Relaxed structures: PbSO3

In PbSO3, a fraction x of the Pb atoms was replaced by Sr. Every composition used one cell of 10 atoms with 2 of these sites, and the atoms and the lattice relaxed.

PbSO3 (P21/m), relaxed in PBE (VASP):
{"group": "P2_1/m", "cell": {"a": 4.56, "b": 5.414, "c": 6.533, "beta": 106.92}, "sites": [["O", "2e", 0.2665, 0.75, 0.871], ["O", "4f", 0.1956, 0.0252, 0.3265], ["Pb", "2e", 0.3619, 0.25, 0.7184], ["S", "2e", 0.0852, 0.25, 0.1748]]}

SrSO3 (P21/m), relaxed in PBE (VASP):
{"group": "P2_1/m", "cell": {"a": 4.478, "b": 5.341, "c": 6.459, "beta": 106.94}, "sites": [["O", "2e", 0.2881, 0.75, 0.8786], ["O", "4f", 0.1791, 0.0221, 0.3247], ["S", "2e", 0.0724, 0.25, 0.1727], ["Sr", "2e", 0.3458, 0.25, 0.7196]]}
